Trigonal Ca2NiPtO6 from first principles

Ca2NiPtO6 was modelled from BaNiO3 (P63mc) by replacing 50% of the Ni by Pt in an ordered pattern, then replacing Ba by Ca.

We optimised the atoms and lattice with plane-wave PBEsol in VASP, keeping the symmetry. We then ran the hybrid HSE06 (VASP) on the result. For comparison we relaxed it with local-orbital LDA+U (SIESTA; U = 5 eV on Ni 3d).

Computing times, on virtual CPUs of a shared Intel Xeon server
Method | k-points | One run
PBEsol (VASP) | 5×5×5 | not given
LDA+U (SIESTA) | 5×5×5 | 90 s on 2 CPUs
r2SCAN (Quantum ESPRESSO) | 5×5×5 | not given
mBEEF (VASP) | 5×5×5 | not given
DD-PBE0 (VASP) | 3×3×3 | not given
HSE06 (VASP) | 3×3×3 | not given
PBEsol+DMFT (w2dynamics) | 8×8×8 | not given
One run is the wall time to compute the 10-atom cell from scratch, at fixed geometry with those k-points, plus any analysis of its bands, orbitals and charges, which differs between methods. One run of DD-PBE0 (VASP) leaves out the run for its permittivity. Semilocal runs correct the energies, forces and stresses of HSE06 (VASP) for a coarse k-mesh, and a single run's time leaves them out. DMFT's k-points and times are for primitive cells, which can have fewer atoms, and one run covers its bands and all the iterations of its loop.

A machine-learned potential finds that this structure, once disturbed, distorts and gains at least 68 meV per atom. The properties listed below are for a state with no moment on Ni. Spin-orbit coupling is left out of the properties listed below, though the crystal holds Pt. The HSE06 k-mesh is coarse, which can put its gap about 0.05 eV off.

The crystal is trigonal (P-3m1). Its primitive cell in extended XYZ format, in Å:
10
Lattice="5.1951 0 0 -2.5975 4.499 0 0 0 5.1574" pbc="T T T"
O -1.348 3.778 2.664
O 1.25 0.721 4.982
O 0 1.443 2.664
O 3.945 0.721 4.982
O 1.348 3.778 2.664
O 2.598 3.056 4.982
Pt 0 0 1.244
Ni 0 0 3.823
Ca 0 2.999 4.616
Ca 2.598 1.5 3.029

At 0 K, PBEsol finds it unstable against strain.

Band gap (eV): PBEsol gives 0.84, HSE06 gives 2.54, LDA+U gives 1.18
Formation energy (eV/atom): PBEsol gives −1.612
Volume per atom (Å³): PBEsol gives 12.05, LDA+U gives 11.60
Harmonic-mean electron mass (m_e): PBEsol gives 1.104, HSE06 gives 1.125, LDA+U gives 1.068

In PBEsol the gap is indirect; the valence edge is mainly O p, Ni d and Pt d; the conduction edge is mainly Ni d and O p. PBEsol in the program GPAW has no result, as it didn't converge within the allowed steps. WC in the program GPAW has no result, as it didn't converge within the allowed steps. Dynamical mean-field theory (PBEsol+DMFT in w2dynamics; U = 8.9 eV and J = 0.93 eV on Ni d; a static U of 8 eV on O p) describes the paramagnet at 600 K. Such results depend on U and J, and a gap is typically 0.6 eV off. The paramagnet is an insulator, whose states are 4% Ni d just below the gap and 45% just above. It has a gap of about 0.7 eV and no large unscreened d moment.